Relaxed structures from a DFT study of interstitial Cu in MoS2 (P63/mmc)

They can include metastable forms and reference structures, such as a clean host or a free molecule. Learned potentials proposed many of the starting structures, and made any amorphous part.

A periodic cell (CuMo18S36, charge +1), relaxed in DD-RSH-CAM:
55
Lattice="9.5196 0 0 4.7598 8.2442 0 0 0 12.4361" pbc="T T T"
Cu 3.154 1.827 0.427
S 1.504 0.87 1.636
S 4.837 0.876 1.633
S 7.932 0.92 1.643
S 6.353 3.669 1.637
S 9.515 3.669 1.635
S 3.176 3.753 1.633
S 4.761 6.411 1.642
S 7.933 6.407 1.635
S 11.106 6.413 1.638
Mo 3.168 1.828 3.145
Mo 6.354 1.84 3.178
Mo 9.502 1.839 3.179
Mo 4.771 4.582 3.177
Mo 7.932 4.579 3.168
Mo 11.089 4.583 3.175
Mo 6.345 7.309 3.178
Mo 9.515 7.311 3.174
Mo 12.688 7.325 3.175
S 1.599 0.923 4.688
S 4.747 0.923 4.686
S 7.931 0.916 4.713
S 3.173 3.65 4.686
S 6.354 3.668 4.712
S 9.517 3.668 4.712
S 4.76 6.411 4.713
S 7.934 6.409 4.711
S 11.104 6.411 4.712
S 3.174 1.832 7.736
S 6.359 1.835 7.736
S 9.507 1.834 7.736
S 4.77 4.588 7.736
S 7.934 4.58 7.75
S 11.098 4.589 7.735
S 6.343 7.315 7.736
S 9.524 7.316 7.735
S 12.693 7.327 7.75
Mo 1.568 0.905 9.252
Mo 4.788 0.905 9.254
Mo 7.937 0.921 9.28
Mo 3.177 3.695 9.254
Mo 6.35 3.666 9.277
Mo 9.527 3.666 9.277
Mo 4.766 6.414 9.28
Mo 7.938 6.418 9.277
Mo 11.108 6.414 9.279
S 3.173 1.831 10.708
S 6.346 1.827 10.807
S 9.522 1.827 10.806
S 4.757 4.58 10.807
S 7.935 4.58 10.812
S 11.109 4.581 10.808
S 6.344 7.33 10.807
S 9.523 7.328 10.809
S 12.692 7.326 10.815

A periodic cell (CuMo18S36, net moment 1 μB), relaxed in DD-RSH-CAM:
55
Lattice="9.5196 0 0 4.7598 8.2442 0 0 0 12.4361" pbc="T T T"
Cu 3.158 1.822 0.415
S 6.349 3.666 1.647
S 9.52 3.665 1.642
S 3.18 3.76 1.637
S 4.76 6.417 1.639
S 7.934 6.393 1.641
S 11.102 6.415 1.648
S 1.522 0.869 1.665
S 4.823 0.876 1.658
S 7.932 0.926 1.651
Mo 6.356 1.845 3.186
Mo 9.498 1.845 3.185
Mo 3.167 1.877 3.179
Mo 4.775 4.601 3.181
Mo 7.933 4.57 3.172
Mo 11.092 4.59 3.178
Mo 6.342 7.266 3.187
Mo 9.506 7.282 3.184
Mo 12.689 7.323 3.176
S 1.595 0.908 4.691
S 4.75 0.912 4.696
S 7.932 0.918 4.714
S 3.179 3.685 4.708
S 6.349 3.67 4.71
S 9.521 3.668 4.711
S 4.754 6.414 4.722
S 7.935 6.392 4.717
S 11.105 6.412 4.709
S 3.174 1.832 7.719
S 6.362 1.836 7.727
S 9.506 1.834 7.728
S 4.772 4.589 7.727
S 7.934 4.58 7.743
S 11.096 4.589 7.727
S 6.344 7.315 7.727
S 9.523 7.315 7.727
S 12.692 7.328 7.744
Mo 1.57 0.907 9.242
Mo 4.785 0.907 9.242
Mo 3.176 3.692 9.242
Mo 7.937 0.92 9.275
Mo 6.349 3.666 9.272
Mo 9.526 3.665 9.272
Mo 4.766 6.415 9.273
Mo 7.937 6.418 9.271
Mo 11.108 6.413 9.273
S 3.174 1.832 10.694
S 6.343 1.827 10.801
S 9.524 1.827 10.802
S 4.755 4.579 10.8
S 7.934 4.58 10.807
S 11.112 4.579 10.802
S 6.345 7.332 10.8
S 9.522 7.332 10.801
S 12.693 7.326 10.81

A periodic cell (CuMo18S36, charge -1), relaxed in DD-RSH-CAM:
55
Lattice="9.5196 0 0 4.7598 8.2442 0 0 0 12.4361" pbc="T T T"
Cu 9.512 0.013 0.046
S 1.584 0.912 1.666
S 4.769 0.925 1.662
S 7.951 0.906 1.667
S 3.19 3.664 1.666
S 6.338 3.66 1.673
S 9.521 3.665 1.67
S 4.76 6.441 1.658
S 7.935 6.41 1.673
S 11.104 6.411 1.677
Mo 3.189 1.835 3.214
Mo 6.343 1.83 3.22
Mo 9.522 1.833 3.212
Mo 4.76 4.585 3.223
Mo 7.927 4.57 3.202
Mo 11.114 4.56 3.2
Mo 6.349 7.331 3.213
Mo 9.509 7.343 3.204
Mo 12.693 7.33 3.216
S 1.595 0.923 4.745
S 4.766 0.92 4.747
S 3.188 3.666 4.746
S 6.34 3.663 4.743
S 9.523 3.669 4.734
S 7.941 6.406 4.738
S 11.095 6.403 4.735
S 7.939 0.921 4.751
S 4.767 6.421 4.752
S 3.188 1.843 7.792
S 6.342 1.841 7.788
S 9.518 1.825 7.775
S 4.761 4.577 7.792
S 7.944 4.584 7.783
S 11.097 4.581 7.78
S 6.345 7.327 7.776
S 9.518 7.327 7.78
S 12.69 7.324 7.781
Mo 1.591 0.916 9.311
Mo 4.774 0.904 9.323
Mo 7.935 0.916 9.313
Mo 3.17 3.687 9.326
Mo 6.357 3.677 9.324
Mo 9.524 3.663 9.303
Mo 4.762 6.414 9.315
Mo 7.941 6.417 9.307
Mo 11.094 6.411 9.312
S 3.18 1.836 10.85
S 6.35 1.836 10.853
S 9.524 1.807 10.867
S 4.763 4.581 10.856
S 7.946 4.586 10.853
S 11.094 4.582 10.86
S 6.332 7.34 10.861
S 9.515 7.321 10.865
S 12.701 7.334 10.859
